Computed properties of Ge3SnSi2N8 (P1)

This crystal was built from Ge3Si3N8 (C2; itself made from Si3N4 by substitution) by replacing 33.3% of the Si by Sn in an ordered pattern.

Method
The geometry is from PBE (VASP, 520 eV cutoff). Single-point runs followed with the hybrid HSE06@PBE (GPAW). Values from the machine-learned potential PET-MAD-S 1.6 follow a separate relaxation.

Computing times, on virtual CPUs of a shared server
Method | k-points | One run
PBE (VASP) | 5×5×5 | not given
GLLB-SC (GPAW) | 5×5×5 | 4.9 min on 4 CPUs
HSE06@PBE (GPAW) | 3×3×3 | 5.2 min on 4 CPUs
PET-MAD-S 1.6 | n/a | under 1 s on 1 CPU
One run is the wall time to compute the 14-atom cell from scratch, at fixed geometry with those k-points, plus any analysis of its bands, orbitals and charges, which differs between methods.

Structure
The crystal is triclinic (P1). Its primitive cell in POSCAR format:
Ge3SnSi2N8
1.0
3.4568 3.4694 -3.422
3.4387 3.4477 3.3821
0.0077 -6.9049 0.0216
N Sn Si Ge
8 1 2 3
Direct
0.7618 0.8038 0.3196
0.296 0.7283 0.7205
0.248 0.6782 0.2339
0.7091 0.2648 0.1864
0.2193 0.197 0.2492
0.1787 0.2551 0.6988
0.7643 0.3093 0.8174
0.822 0.7606 0.7746
0.4929 0.0069 0.1168
0.9999 0.5006 0.8791
0.8759 0.1324 0.002
0.3697 0.365 0.6241
0.1239 0.8662 0.488
0.6385 0.6321 0.3896

Properties
Property | PBE | HSE06@PBE | PET-MAD-S 1.6
Band gap (eV) | 1.78 | 3.17 | n/a
Formation energy (eV/atom) | −0.205 | n/a | −0.371
Volume per atom (Å³) | 11.58 | n/a | 11.26
Bulk modulus (GPa) | n/a | n/a | 216

In PBE the gap is indirect; the valence edge is mainly N p; the conduction edge is mainly N s and Ge s. Local-orbital LDA in the program SIESTA disagrees on the formation energy, giving −0.688 eV/atom.

Stability
At 0 K, PET-MAD-S 1.6 finds no imaginary vibration at the zone centre. Its PBE energy of mixing from Ge3Si3N8 and Ge3Sn3N8 in the C2 structure is +50 meV/atom.